Relaxed structures: ZnO

In ZnO, one Zn atom in 16 was replaced by Al or Cu. All runs used one cell of 32 atoms, in which the atoms and the lattice relaxed.

Al substituting for Zn in ZnO (Fm-3m), 1 in 16, relaxed in r2SCAN (VASP):
{"group": "Im-3m", "cell": {"a": 8.568}, "sites": [["Al", "2a", 0, 0, 0], ["O", "8c", 0.25, 0.25, 0.25], ["O", "12d", 0, 0.25, 0.5], ["O", "12e", 0, 0, 0.2287], ["Zn", "6b", 0, 0, 0.5], ["Zn", "24h", 0, 0.2498, 0.2498]]}

Al substituting for Zn in ZnO (Fm-3m), 1 in 16, relaxed in PBEsol (VASP):
{"group": "Im-3m", "cell": {"a": 8.563}, "sites": [["Al", "2a", 0, 0, 0], ["O", "8c", 0.25, 0.25, 0.25], ["O", "12d", 0, 0.25, 0.5], ["O", "12e", 0, 0, 0.2294], ["Zn", "6b", 0, 0, 0.5], ["Zn", "24h", 0, 0.2499, 0.2499]]}

Cu substituting for Zn in ZnO (Fm-3m), 1 in 16, spin-polarized, relaxed in r2SCAN (VASP):
{"group": "I4/mmm", "cell": {"a": 8.493, "c": 8.684}, "sites": [["Cu", "2b", 0, 0, 0.5], ["O", "4d", 0, 0.5, 0.25], ["O", "4e", 0, 0, 0.2308], ["O", "8f", 0.25, 0.25, 0.25], ["O", "8i", 0, 0.2585, 0], ["O", "8j", 0, 0.2397, 0.5], ["Zn", "2a", 0, 0, 0], ["Zn", "4c", 0, 0.5, 0], ["Zn", "8h", 0.2498, 0.2498, 0.5], ["Zn", "16n", 0, 0.2487, 0.2498]]}
